Relaxed structures: MnSnO3

In MnSnO3, every Sn atom was replaced by Ti, Ge or Zr. Each began in the structure of MnSnO3, and the atoms and the lattice relaxed within its symmetry.

MnSnO3 (R-3), spin-polarized, relaxed in PBEsol (VASP):
{"group": "R-3", "cell": {"a": 5.36, "c": 14.404}, "sites": [["Mn", "6c", 0, 0, 0.3618], ["O", "18f", 0.0114, 0.3066, 0.7524], ["Sn", "6c", 0, 0, 0.1501]]}

MnGeO3 (R-3), spin-polarized, relaxed in PBEsol (VASP):
{"group": "R-3", "cell": {"a": 5.01, "c": 14.315}, "sites": [["Ge", "6c", 0, 0, 0.1568], ["Mn", "6c", 0, 0, 0.3629], ["O", "18f", 0.0136, 0.3789, 0.425]]}

MnGeO3 (R-3), held on the lattice of MnSnO3, spin-polarized, relaxed in PBEsol (VASP):
{"group": "R-3", "cell": {"a": 5.36, "c": 14.404}, "sites": [["Ge", "6c", 0, 0, 0.1583], ["Mn", "6c", 0, 0, 0.3725], ["O", "18f", 0.0147, 0.6345, 0.4265]]}
